Computed properties of RhAg8 (I4/mmm)

This crystal was built from RhCu8 (I4/mmm) by replacing Cu by Ag.

The geometry is from r2SCAN (our DFT code, 500 eV cutoff) under symmetry constraints. Values from the hybrid HSE06 (our DFT code), PBEsol (our DFT code) and the machine-learned potential MACE-MPA-0 follow a separate relaxation.

Computing times, on virtual CPUs of a shared AMD EPYC server
Method | k-points | One run
r2SCAN (our DFT code) | 9×9×9 | 93 s on 1 CPU
r2SCAN (VASP) | 9×9×9 | not given
PBEsol (our DFT code) | 9×9×9 | 70 s on 1 CPU
v2-sregTM (VASP) | 9×9×9 | not given
r2SCAN+SOC (our DFT code) | 9×9×9 | 72 s on 4 CPUs
HSE06 (our DFT code) | 9×9×9 | 62 s on 16 CPUs
MACE-MPA-0 | n/a | under 1 s on 1 CPU
One run is the wall time to compute the 9-atom cell from scratch, at fixed geometry with those k-points, plus any analysis of its bands, orbitals and charges, which differs between methods.

HSE06 tends to make a metal's bands too wide and its moments too large, so a GGA is often nearer to measurement. The density of states is a broadened average over interpolated bands, and can be 20% or more from the value at the Fermi level itself.

The crystal is tetragonal (I4/mmm). Its primitive cell in extended XYZ format, in Å:
9
Lattice="-4.2923 4.2923 2.0541 4.2923 -4.2923 2.0541 4.2923 4.2923 -2.0541" pbc="T T T"
Ag 2.882 2.882 0
Ag 1.41 1.41 2.054
Ag 1.41 -1.41 2.054
Ag -1.41 1.41 2.054
Ag 2.837 0 0
Ag 5.747 0 0
Ag 0 2.837 0
Ag 0 5.747 0
Rh 0 0 0

Property | Method and value
Formation energy (eV/atom) | r2SCAN gives 0.077, HSE06 gives 0.081, PBEsol gives 0.086, MACE-MPA-0 gives 0.076
Volume per atom (Å³) | r2SCAN gives 16.82, HSE06 gives 17.15, PBEsol gives 16.25, MACE-MPA-0 gives 17.50
Bulk modulus (GPa) | PBEsol gives 132, MACE-MPA-0 gives 94
Density of states within 0.4 eV of E_F (states/eV per atom) | r2SCAN gives 0.40, HSE06 gives 0.30, PBEsol gives 0.45
Shear modulus (GPa) | PBEsol gives 38, MACE-MPA-0 gives 32
Debye temperature from elasticity (K) | PBEsol gives 246, MACE-MPA-0 gives 230

It has no band gap in r2SCAN. It has none in HSE06 either.

At 0 K, PBEsol finds no imaginary vibration at the zone centre. In r2SCAN it is unstable against its elements.